Relaxed structures: C

Sheets with different numbers of (0001) layers were taken from layered C, stacked as in the bulk. Each sheet stands free in vacuum, and its atoms and in-plane lattice relaxed.

A sheet of C (R-3m), 5 layers, relaxed in rev-vdW-DF2 (VASP):
10
Lattice="2.4656 0 0 -1.2328 2.1353 0 0 0 26.6627" pbc="T T F"
C 0 0 6.542
C 0 1.424 6.542
C 0 0 10.025
C 0 1.424 10.025
C 1.233 0.712 13.344
C 0 1.424 13.344
C 1.233 0.712 16.824
C 0 1.424 16.823
C 0 0 20.141
C 1.233 0.712 20.141
